Relaxed structures: Ta2NbRu3

Films of Ta2NbRu3 with (110) faces were cut to different thicknesses. Each has the bulk's composition, and bare surfaces. The in-plane lattice was held at the bulk's, and all atoms relaxed.

Ta2NbRu3 (P4/mmm), relaxed in r2SCAN (VASP):
{"group": "P4/mmm", "cell": {"a": 3.067, "c": 10.167}, "sites": [["Nb", "1d", 0.5, 0.5, 0.5], ["Ru", "1a", 0, 0, 0], ["Ru", "2g", 0, 0, 0.3127], ["Ta", "2h", 0.5, 0.5, 0.1655]]}

The (110) surface of Ta2NbRu3 (P4/mmm), 4.3 Å film, relaxed in r2SCAN (VASP):
12
Lattice="10.165 0 0 0 4.3377 0 0 0 15.1493" pbc="T T F"
Ta 1.665 0 6.485
Ta 8.5 0 6.485
Nb 5.082 0 6.626
Ru 0 2.169 6.614
Ru 3.203 2.169 6.628
Ru 6.962 2.169 6.628
Ru 0 0 8.535
Ru 3.203 0 8.521
Ru 6.962 0 8.521
Nb 5.082 2.169 8.523
Ta 1.665 2.169 8.664
Ta 8.5 2.169 8.664

The (110) surface of Ta2NbRu3 (P4/mmm), 6.4 Å film, relaxed in r2SCAN (VASP):
18
Lattice="10.165 0 0 0 4.3377 0 0 0 17.2985" pbc="T T F"
Ta 1.653 0 6.373
Ta 8.511 0 6.373
Ru 0 2.169 6.579
Ru 3.223 2.169 6.618
Ru 6.942 2.169 6.618
Nb 5.082 0 6.81
Ru 0 0 8.649
Ru 3.05 0 8.649
Ru 7.115 0 8.649
Ta 1.627 2.169 8.649
Nb 5.082 2.169 8.649
Ta 8.538 2.169 8.649
Nb 5.082 0 10.489
Ru 0 2.169 10.719
Ru 3.223 2.169 10.681
Ru 6.942 2.169 10.681
Ta 1.653 0 10.926
Ta 8.511 0 10.926

The (110) surface of Ta2NbRu3 (P4/mmm), 8.6 Å film, relaxed in r2SCAN (VASP):
24
Lattice="10.165 0 0 0 4.3377 0 0 0 19.4478" pbc="T T F"
Ta 1.679 0 6.332
Ta 8.486 0 6.332
Ru 0 2.169 6.521
Ru 3.267 2.169 6.631
Ru 6.898 2.169 6.631
Nb 5.082 0 6.922
Ru 0 0 8.587
Ta 1.624 2.169 8.558
Ta 8.541 2.169 8.558
Ru 3.047 0 8.652
Ru 7.118 0 8.652
Nb 5.082 2.169 8.834
Nb 5.082 0 10.614
Ru 3.047 2.169 10.796
Ru 7.118 2.169 10.796
Ta 1.624 0 10.89
Ta 8.541 0 10.89
Ru 0 2.169 10.861
Nb 5.082 2.169 12.526
Ru 3.267 0 12.817
Ru 6.898 0 12.817
Ru 0 0 12.927
Ta 1.679 2.169 13.115
Ta 8.486 2.169 13.115
